Relaxed structures: Si2N2O

Shear strain was applied to Si2N2O between [001] and [100]. The strain is the decrease of the right angle between them, in hundredths of a radian. Only the atoms relaxed in the strained cells.

Si2N2O (Cmc21), relaxed in MS-PBEl (VASP):
{"group": "Cmc2_1", "cell": {"a": 8.942, "b": 5.535, "c": 4.883}, "sites": [["N", "8b", 0.2194, 0.1236, 0.8442], ["O", "4a", 0, 0.2082, 0.4508], ["Si", "8b", 0.177, 0.1503, 0.4999]]}

Si2N2O (Cmc21), +1.12% shear strain between [001] and [100], relaxed in r2SCAN (our DFT code):
{"group": "Cc", "cell": {"a": 8.885, "b": 5.501, "c": 4.856, "beta": 90.64}, "sites": [["N", "4a", 0.2183, 0.1244, 0.6549], ["N", "4a", 0.2817, 0.3761, 0.1552], ["O", "4a", 0.0003, 0.2108, 0.0512], ["Si", "4a", 0.1767, 0.1507, 0.999], ["Si", "4a", 0.3231, 0.3494, 0.5007]]}

Si2N2O (Cmc21), +1.12% shear strain between [001] and [100], relaxed in PBEsol (our DFT code):
{"group": "Cc", "cell": {"a": 8.921, "b": 5.518, "c": 4.865, "beta": 90.64}, "sites": [["N", "4a", 0.2182, 0.1243, 0.6544], ["N", "4a", 0.2818, 0.3762, 0.1547], ["O", "4a", 0.0003, 0.212, 0.0526], ["Si", "4a", 0.1765, 0.1509, 0.9988], ["Si", "4a", 0.3233, 0.3491, 0.5006]]}

Si2N2O (Cmc21), +1.12% shear strain between [001] and [100], relaxed in MS-PBEl (VASP):
{"group": "Cc", "cell": {"a": 8.943, "b": 5.535, "c": 4.884, "beta": 90.64}, "sites": [["N", "4a", 0.2194, 0.1238, 0.6557], ["N", "4a", 0.2805, 0.3767, 0.156], ["O", "4a", 0.0002, 0.2082, 0.0493], ["Si", "4a", 0.1769, 0.1504, 0.9993], ["Si", "4a", 0.3229, 0.3497, 0.501]]}

Si2N2O (Cmc21), +2.25% shear strain between [001] and [100], relaxed in r2SCAN (our DFT code):
{"group": "Cc", "cell": {"a": 8.886, "b": 5.501, "c": 4.856, "beta": 91.29}, "sites": [["N", "4a", 0.2183, 0.1246, 0.6547], ["N", "4a", 0.2816, 0.3763, 0.1554], ["O", "4a", 0.0005, 0.2107, 0.0513], ["Si", "4a", 0.1766, 0.1507, 0.9982], ["Si", "4a", 0.323, 0.3494, 0.5015]]}

Si2N2O (Cmc21), +2.25% shear strain between [001] and [100], relaxed in PBEsol (our DFT code):
{"group": "Cc", "cell": {"a": 8.922, "b": 5.518, "c": 4.865, "beta": 91.29}, "sites": [["N", "4a", 0.2182, 0.1245, 0.6542], ["N", "4a", 0.2817, 0.3764, 0.1549], ["O", "4a", 0.0005, 0.212, 0.0527], ["Si", "4a", 0.1763, 0.1509, 0.998], ["Si", "4a", 0.3232, 0.3492, 0.5014]]}

Si2N2O (Cmc21), +2.25% shear strain between [001] and [100], relaxed in MS-PBEl (VASP):
{"group": "Cc", "cell": {"a": 8.943, "b": 5.535, "c": 4.884, "beta": 91.29}, "sites": [["N", "4a", 0.2194, 0.1241, 0.6555], ["N", "4a", 0.2805, 0.3769, 0.1561], ["O", "4a", 0.0005, 0.2082, 0.0493], ["Si", "4a", 0.1768, 0.1504, 0.9984], ["Si", "4a", 0.3228, 0.3497, 0.5018]]}

Si2N2O (Cmc21), +3.38% shear strain between [001] and [100], relaxed in r2SCAN (our DFT code):
{"group": "Cc", "cell": {"a": 8.886, "b": 5.501, "c": 4.857, "beta": 91.94}, "sites": [["N", "4a", 0.2183, 0.1248, 0.6545], ["N", "4a", 0.2816, 0.3766, 0.1555], ["O", "4a", 0.0008, 0.2106, 0.0514], ["Si", "4a", 0.1765, 0.1507, 0.9973], ["Si", "4a", 0.3229, 0.3495, 0.5024]]}

Si2N2O (Cmc21), +3.38% shear strain between [001] and [100], relaxed in PBEsol (our DFT code):
{"group": "Cc", "cell": {"a": 8.922, "b": 5.518, "c": 4.866, "beta": 91.94}, "sites": [["N", "4a", 0.2182, 0.1247, 0.654], ["N", "4a", 0.2817, 0.3767, 0.155], ["O", "4a", 0.0008, 0.2119, 0.0528], ["Si", "4a", 0.1762, 0.1509, 0.9971], ["Si", "4a", 0.3231, 0.3492, 0.5022]]}

Si2N2O (Cmc21), +3.38% shear strain between [001] and [100], relaxed in MS-PBEl (VASP):
{"group": "Cc", "cell": {"a": 8.944, "b": 5.535, "c": 4.884, "beta": 91.94}, "sites": [["N", "4a", 0.2194, 0.1243, 0.6553], ["N", "4a", 0.2804, 0.3772, 0.1562], ["O", "4a", 0.0007, 0.208, 0.0495], ["Si", "4a", 0.1767, 0.1504, 0.9975], ["Si", "4a", 0.3227, 0.3498, 0.5026]]}
